Relaxed structures: Tl

In pure Tl, every Tl atom was replaced by Li, Ag or In. Each began in the structure of Tl, and the atoms and the lattice relaxed within its symmetry.

Tl (Im-3m), relaxed in LDA (GPAW):
{"group": "Im-3m", "cell": {"a": 3.781}, "sites": [["Tl", "2a", 0, 0, 0]]}
